Y5Ga3Ge (Cm)

Y5Ga3Ge was modelled from La5Si4 (C2/m) by replacing Si by Ga, then replacing La by Y, then replacing 25% of the Ga by Ge in an ordered pattern.

We optimised the atoms and lattice with plane-wave r2SCAN in our DFT code, keeping the symmetry. For comparison we relaxed it with the hybrid HSE06 (our DFT code), PBEsol (our DFT code) and the machine-learned potential MACE-MPA-0.

Computing times, on virtual CPUs of a shared AMD EPYC server
Method | k-points | One run
r2SCAN (our DFT code) | 8×8×4 | 2.3 min on 1 CPU
r2SCAN (VASP) | 8×8×4 | not given
PBEsol (our DFT code) | 8×8×4 | 91 s on 1 CPU
r2SCAN+D3(BJ)-ATM (our DFT code) | 8×8×4 | 80 s on 1 CPU
HSE06 (our DFT code) | 8×8×4 | 82 s on 8 CPUs
MACE-MPA-0 | n/a | under 1 s on 1 CPU
One run is the wall time to compute the 9-atom cell from scratch, at fixed geometry with those k-points, plus any analysis of its bands, orbitals and charges, which differs between methods.

HSE06 tends to make a metal's bands too wide and its moments too large, so a GGA is often nearer to measurement. The density of states is a broadened average over interpolated bands, and can be 20% or more from the value at the Fermi level itself.

Monoclinic, Cm (No. 8), with a = 10.894 Å, b = 4.388 Å, c = 9.957 Å, β = 111.9°
Ge 2a (0.6174, 0, 0.608)
Ga 2a (0.3822, 0, 0.391), 2a (0.5465, 0, 0.830), 2a (0.4520, 0, 0.169)
Y 2a (0.0026, 0, 0.001), 2a (0.8968, 0, 0.610), 2a (0.1016, 0, 0.392), 2a (0.7590, 0, 0.176), 2a (0.2418, 0, 0.823)

Property | Method and value
Formation energy (eV/atom) | r2SCAN gives −0.756, HSE06 gives −0.755, PBEsol gives −0.698, MACE-MPA-0 gives −0.669
Volume per atom (Å³) | r2SCAN gives 24.54, HSE06 gives 24.69, PBEsol gives 23.68, MACE-MPA-0 gives 24.65
Bulk modulus (GPa) | MACE-MPA-0 gives 61
Density of states within 0.4 eV of E_F (states/eV per atom) | r2SCAN gives 0.65, HSE06 gives 0.54, PBEsol gives 0.74

It has no band gap in r2SCAN, and the states at the Fermi level are mainly Y d. It has none in HSE06 either.

At 0 K, MACE-MPA-0 finds no imaginary vibration in a supercell of 36 atoms. Its r2SCAN energy of mixing from Y5Ga4 and Y5Ge4 in the C2/m structure is −8 meV/atom.